Relaxed structures: BaSr2Sc2O6

In BaSr2Sc2O6, one Sr atom in 6 was replaced by Mg, Ca or Bi. All runs used one cell of 33 atoms, in which the atoms and the lattice relaxed.

BaSr2Sc2O6 (I4/mmm), relaxed in r2SCAN:
{"group": "I4/mmm", "cell": {"a": 4.098, "c": 20.677}, "sites": [["Ba", "2a", 0, 0, 0], ["O", "4e", 0, 0, 0.2989], ["O", "8g", 0, 0.5, 0.0895], ["Sc", "4e", 0, 0, 0.3924], ["Sr", "4e", 0, 0, 0.1824]]}

BaSr2Sc2O6 (started in I4/mmm), relaxed in HISS:
{"group": "Fmmm", "cell": {"a": 5.765, "b": 5.767, "c": 20.639}, "sites": [["Ba", "4a", 0, 0, 0], ["O", "8i", 0, 0, 0.2991], ["O", "16j", 0.25, 0.25, 0.0893], ["Sc", "8i", 0, 0, 0.3924], ["Sr", "8i", 0, 0, 0.183]]}

Mg substituting for Sr in BaSr2Sc2O6 (I4/mmm), 1 in 6, relaxed in r2SCAN (doubtful: the cell's symmetry or starting geometry may have kept it from a lower structure):
{"group": "Fmm2", "cell": {"a": 5.792, "b": 17.185, "c": 20.755}, "sites": [["Ba", "4a", 0, 0, 0.9996], ["Ba", "8c", 0, 0.169, 0.4991], ["Mg", "4a", 0, 0, 0.2075], ["O", "4a", 0, 0, 0.3001], ["O", "4a", 0, 0, 0.6971], ["O", "8b", 0.25, 0.25, 0.1138], ["O", "8b", 0.25, 0.25, 0.4128], ["O", "8c", 0, 0.1185, 0.2019], ["O", "8c", 0, 0.1766, 0.7961], ["O", "16e", 0.2432, 0.0857, 0.5789], ["O", "16e", 0.2497, 0.0846, 0.9058], ["Sc", "4a", 0, 0, 0.3925], ["Sc", "4a", 0, 0, 0.6021], ["Sc", "8c", 0, 0.1583, 0.114], ["Sc", "8c", 0, 0.1688, 0.89], ["Sr", "4a", 0, 0, 0.8176], ["Sr", "8c", 0, 0.1544, 0.6805], ["Sr", "8c", 0, 0.1635, 0.3141]]}

Mg substituting for Sr in BaSr2Sc2O6 (I4/mmm), 1 in 6, relaxed in PBEsol (doubtful: the cell's symmetry or starting geometry may have kept it from a lower structure):
{"group": "Fmm2", "cell": {"a": 5.759, "b": 17.102, "c": 20.547}, "sites": [["Ba", "4a", 0, 0, 0.9996], ["Ba", "8c", 0, 0.1686, 0.4989], ["Mg", "4a", 0, 0, 0.2056], ["O", "4a", 0, 0, 0.2998], ["O", "4a", 0, 0, 0.6975], ["O", "8b", 0.25, 0.25, 0.1132], ["O", "8b", 0.25, 0.25, 0.4139], ["O", "8c", 0, 0.1197, 0.202], ["O", "8c", 0, 0.1773, 0.796], ["O", "16e", 0.2435, 0.0855, 0.5787], ["O", "16e", 0.2496, 0.0847, 0.9063], ["Sc", "4a", 0, 0, 0.3928], ["Sc", "4a", 0, 0, 0.6019], ["Sc", "8c", 0, 0.1588, 0.1134], ["Sc", "8c", 0, 0.169, 0.8905], ["Sr", "4a", 0, 0, 0.8181], ["Sr", "8c", 0, 0.1546, 0.6804], ["Sr", "8c", 0, 0.1635, 0.3142]]}

Mg substituting for Sr in BaSr2Sc2O6 (I4/mmm), 1 in 6, relaxed in HISS (doubtful: the cell's symmetry or starting geometry may have kept it from a lower structure):
{"group": "Fmm2", "cell": {"a": 5.764, "b": 17.099, "c": 20.726}, "sites": [["Ba", "4a", 0, 0, 0.9995], ["Ba", "8c", 0, 0.1686, 0.4988], ["Mg", "4a", 0, 0, 0.2082], ["O", "4a", 0, 0, 0.3004], ["O", "4a", 0, 0, 0.697], ["O", "8b", 0.25, 0.25, 0.114], ["O", "8b", 0.25, 0.25, 0.4134], ["O", "8c", 0, 0.1183, 0.2016], ["O", "8c", 0, 0.1767, 0.7963], ["O", "16e", 0.2432, 0.0857, 0.5787], ["O", "16e", 0.2496, 0.0846, 0.9059], ["Sc", "4a", 0, 0, 0.3925], ["Sc", "4a", 0, 0, 0.6022], ["Sc", "8c", 0, 0.1583, 0.1139], ["Sc", "8c", 0, 0.1689, 0.89], ["Sr", "4a", 0, 0, 0.8173], ["Sr", "8c", 0, 0.1542, 0.6809], ["Sr", "8c", 0, 0.1632, 0.3134]]}

Ca substituting for Sr in BaSr2Sc2O6 (I4/mmm), 1 in 6, relaxed in r2SCAN:
{"group": "Fmm2", "cell": {"a": 5.79, "b": 17.371, "c": 20.595}, "sites": [["Ba", "4a", 0, 0, 0.9999], ["Ba", "8c", 0, 0.1673, 0.5003], ["Ca", "4a", 0, 0, 0.1885], ["O", "4a", 0, 0, 0.2971], ["O", "4a", 0, 0, 0.6996], ["O", "8b", 0.25, 0.25, 0.1001], ["O", "8b", 0.25, 0.25, 0.4142], ["O", "8c", 0, 0.143, 0.2022], ["O", "8c", 0, 0.1751, 0.798], ["O", "16e", 0.2478, 0.0834, 0.5853], ["O", "16e", 0.2497, 0.0839, 0.9075], ["Sc", "4a", 0, 0, 0.3907], ["Sc", "4a", 0, 0, 0.605], ["Sc", "8c", 0, 0.1635, 0.1104], ["Sc", "8c", 0, 0.1681, 0.892], ["Sr", "4a", 0, 0, 0.8181], ["Sr", "8c", 0, 0.1594, 0.6814], ["Sr", "8c", 0, 0.166, 0.3163]]}

Ca substituting for Sr in BaSr2Sc2O6 (I4/mmm), 1 in 6, relaxed in PBEsol:
{"group": "Fmm2", "cell": {"a": 5.757, "b": 17.275, "c": 20.395}, "sites": [["Ba", "4a", 0, 0, 0.9999], ["Ba", "8c", 0, 0.1673, 0.5002], ["Ca", "4a", 0, 0, 0.1885], ["O", "4a", 0, 0, 0.2971], ["O", "4a", 0, 0, 0.6997], ["O", "8b", 0.25, 0.25, 0.1004], ["O", "8b", 0.25, 0.25, 0.4151], ["O", "8c", 0, 0.1419, 0.2023], ["O", "8c", 0, 0.176, 0.7978], ["O", "16e", 0.2476, 0.0834, 0.5845], ["O", "16e", 0.2496, 0.0839, 0.9078], ["Sc", "4a", 0, 0, 0.3913], ["Sc", "4a", 0, 0, 0.6044], ["Sc", "8c", 0, 0.1634, 0.11], ["Sc", "8c", 0, 0.1683, 0.8924], ["Sr", "4a", 0, 0, 0.8185], ["Sr", "8c", 0, 0.1592, 0.6811], ["Sr", "8c", 0, 0.166, 0.3164]]}

Ca substituting for Sr in BaSr2Sc2O6 (I4/mmm), 1 in 6, relaxed in HISS:
{"group": "Fmm2", "cell": {"a": 5.76, "b": 17.288, "c": 20.566}, "sites": [["Ba", "4a", 0, 0, 0.9998], ["Ba", "8c", 0, 0.1674, 0.5003], ["Ca", "4a", 0, 0, 0.1896], ["O", "4a", 0, 0, 0.2977], ["O", "4a", 0, 0, 0.6994], ["O", "8b", 0.25, 0.25, 0.1], ["O", "8b", 0.25, 0.25, 0.4143], ["O", "8c", 0, 0.1429, 0.202], ["O", "8c", 0, 0.1748, 0.7981], ["O", "16e", 0.2475, 0.0835, 0.585], ["O", "16e", 0.2496, 0.0839, 0.9077], ["Sc", "4a", 0, 0, 0.3911], ["Sc", "4a", 0, 0, 0.6048], ["Sc", "8c", 0, 0.1635, 0.1103], ["Sc", "8c", 0, 0.1681, 0.892], ["Sr", "4a", 0, 0, 0.8176], ["Sr", "8c", 0, 0.1591, 0.6818], ["Sr", "8c", 0, 0.1658, 0.3157]]}

Bi substituting for Sr in BaSr2Sc2O6 (I4/mmm), 1 in 6, spin-polarized, relaxed in r2SCAN:
{"group": "Fmm2", "cell": {"a": 5.793, "b": 17.394, "c": 20.703}, "sites": [["Ba", "4a", 0, 0, 0.0007], ["Ba", "8c", 0, 0.1684, 0.5001], ["Bi", "4a", 0, 0, 0.1941], ["O", "4a", 0, 0, 0.2975], ["O", "4a", 0, 0, 0.7003], ["O", "8b", 0.25, 0.25, 0.104], ["O", "8b", 0.25, 0.25, 0.4114], ["O", "8c", 0, 0.1401, 0.2031], ["O", "8c", 0, 0.1759, 0.7976], ["O", "16e", 0.2447, 0.0849, 0.5836], ["O", "16e", 0.2496, 0.0835, 0.4055], ["Sc", "4a", 0, 0, 0.3928], ["Sc", "4a", 0, 0, 0.604], ["Sc", "8c", 0, 0.163, 0.11], ["Sc", "8c", 0, 0.1677, 0.8918], ["Sr", "4a", 0, 0, 0.82], ["Sr", "8c", 0, 0.1587, 0.6813], ["Sr", "8c", 0, 0.1691, 0.318]]}

Bi substituting for Sr in BaSr2Sc2O6 (I4/mmm), 1 in 6, spin-polarized, relaxed in PBEsol:
{"group": "Fmm2", "cell": {"a": 5.758, "b": 17.309, "c": 20.486}, "sites": [["Ba", "4a", 0, 0, 0.0005], ["Ba", "8c", 0, 0.1682, 0.4999], ["Bi", "4a", 0, 0, 0.1924], ["O", "4a", 0, 0, 0.2976], ["O", "4a", 0, 0, 0.7005], ["O", "8b", 0.25, 0.25, 0.1033], ["O", "8b", 0.25, 0.25, 0.4125], ["O", "8c", 0, 0.1404, 0.2031], ["O", "8c", 0, 0.1771, 0.7976], ["O", "16e", 0.2451, 0.0847, 0.5833], ["O", "16e", 0.2499, 0.0837, 0.406], ["Sc", "4a", 0, 0, 0.3931], ["Sc", "4a", 0, 0, 0.6037], ["Sc", "8c", 0, 0.1633, 0.1094], ["Sc", "8c", 0, 0.1679, 0.8923], ["Sr", "4a", 0, 0, 0.8204], ["Sr", "8c", 0, 0.1587, 0.6811], ["Sr", "8c", 0, 0.169, 0.3181]]}

Bi substituting for Sr in BaSr2Sc2O6 (I4/mmm), 1 in 6, spin-polarized, relaxed in HISS:
{"group": "Fmm2", "cell": {"a": 5.765, "b": 17.323, "c": 20.641}, "sites": [["Ba", "4a", 0, 0, 0.0008], ["Ba", "8c", 0, 0.1683, 0.5002], ["Bi", "4a", 0, 0, 0.1952], ["O", "4a", 0, 0, 0.2971], ["O", "4a", 0, 0, 0.7004], ["O", "8b", 0.25, 0.25, 0.1045], ["O", "8b", 0.25, 0.25, 0.4116], ["O", "8c", 0, 0.1388, 0.2032], ["O", "8c", 0, 0.1765, 0.7977], ["O", "16e", 0.2445, 0.085, 0.5834], ["O", "16e", 0.2497, 0.0835, 0.4051], ["Sc", "4a", 0, 0, 0.3925], ["Sc", "4a", 0, 0, 0.6041], ["Sc", "8c", 0, 0.1629, 0.1102], ["Sc", "8c", 0, 0.1678, 0.8917], ["Sr", "4a", 0, 0, 0.8198], ["Sr", "8c", 0, 0.1583, 0.6816], ["Sr", "8c", 0, 0.1696, 0.3174]]}
